Relaxed structures: Sb

In pure Sb, every Sb atom was replaced by As or Bi. Each began in the structure of Sb, and the atoms and the lattice relaxed within its symmetry.

As (R-3m), relaxed in PBE (VASP):
{"group": "R-3m", "cell": {"a": 3.817, "c": 10.737}, "sites": [["As", "6c", 0, 0, 0.2731]]}

Bi (R-3m), relaxed in PBE+D3(BJ) (Quantum ESPRESSO):
{"group": "R-3m", "cell": {"a": 4.532, "c": 11.625}, "sites": [["Bi", "6c", 0, 0, 0.2629]]}
